Relaxed structures: NbRu2Al

One point defect at a time was put into NbRu2Al: Ru vacancy; Nb-on-Ru antisite. The perfect cell has 32 atoms. Its lattice was held, and the atoms relaxed.

A neutral Ru vacancy in NbRu2Al (Fm-3m), 32-atom cell, relaxed in r2SCAN (VASP):
{"group": "F-43m", "cell": {"a": 12.311}, "sites": [["Al", "16e", 0.1235, 0.1235, 0.1235], ["Al", "16e", 0.1263, 0.1263, 0.6263], ["Nb", "16e", 0.1209, 0.1209, 0.8791], ["Nb", "16e", 0.1248, 0.1248, 0.3752], ["Ru", "4b", 0, 0, 0.5], ["Ru", "4c", 0.25, 0.25, 0.25], ["Ru", "4d", 0.25, 0.25, 0.75], ["Ru", "24f", 0, 0, 0.2504], ["Ru", "24g", 0.0001, 0.25, 0.75]]}

A neutral Ru vacancy in NbRu2Al (Fm-3m), 32-atom cell, relaxed in PBEsol (Quantum ESPRESSO):
{"group": "F-43m", "cell": {"a": 12.245}, "sites": [["Al", "16e", 0.1229, 0.1229, 0.1229], ["Al", "16e", 0.1261, 0.1261, 0.6261], ["Nb", "16e", 0.1211, 0.1211, 0.8789], ["Nb", "16e", 0.1249, 0.1249, 0.3751], ["Ru", "4b", 0, 0, 0.5], ["Ru", "4c", 0.25, 0.25, 0.25], ["Ru", "4d", 0.25, 0.25, 0.75], ["Ru", "24f", 0, 0, 0.2506], ["Ru", "24g", 0.0001, 0.25, 0.75]]}

A neutral Nb-on-Ru antisite in NbRu2Al (Fm-3m), 32-atom cell, relaxed in r2SCAN (VASP):
{"group": "F-43m", "cell": {"a": 12.311}, "sites": [["Al", "16e", 0.1243, 0.1243, 0.6243], ["Al", "16e", 0.1276, 0.1276, 0.1276], ["Nb", "4a", 0, 0, 0], ["Nb", "16e", 0.1244, 0.1244, 0.3756], ["Nb", "16e", 0.1263, 0.1263, 0.8737], ["Ru", "4b", 0, 0, 0.5], ["Ru", "4c", 0.25, 0.25, 0.25], ["Ru", "4d", 0.25, 0.25, 0.75], ["Ru", "24f", 0, 0, 0.2499], ["Ru", "24g", 0.0006, 0.25, 0.25]]}

A neutral Nb-on-Ru antisite in NbRu2Al (Fm-3m), 32-atom cell, relaxed in PBEsol (Quantum ESPRESSO):
{"group": "F-43m", "cell": {"a": 12.245}, "sites": [["Al", "16e", 0.1243, 0.1243, 0.6243], ["Al", "16e", 0.1275, 0.1275, 0.1275], ["Nb", "4a", 0, 0, 0], ["Nb", "16e", 0.1244, 0.1244, 0.3756], ["Nb", "16e", 0.1262, 0.1262, 0.8738], ["Ru", "4b", 0, 0, 0.5], ["Ru", "4c", 0.25, 0.25, 0.25], ["Ru", "4d", 0.25, 0.25, 0.75], ["Ru", "24f", 0, 0, 0.25], ["Ru", "24g", 0.0005, 0.25, 0.25]]}
